Relaxed structures: Al5GaN6

In Al5GaN6, every N atom was replaced by P, As or Sb. Each began in the structure of Al5GaN6, and the atoms and the lattice relaxed within its symmetry.

Al5GaSb6 (P31m), relaxed in PBEsol (VASP):
{"group": "P31m", "cell": {"a": 7.521, "c": 7.152}, "sites": [["Al", "2b", "1/3", "2/3", 0.9994], ["Al", "3c", 0, 0.6673, 0.4997], ["Ga", "1a", 0, 0, 0.9991], ["Sb", "1a", 0, 0, 0.6274], ["Sb", "2b", "1/3", "2/3", 0.6252], ["Sb", "3c", 0, 0.6687, 0.1251]]}
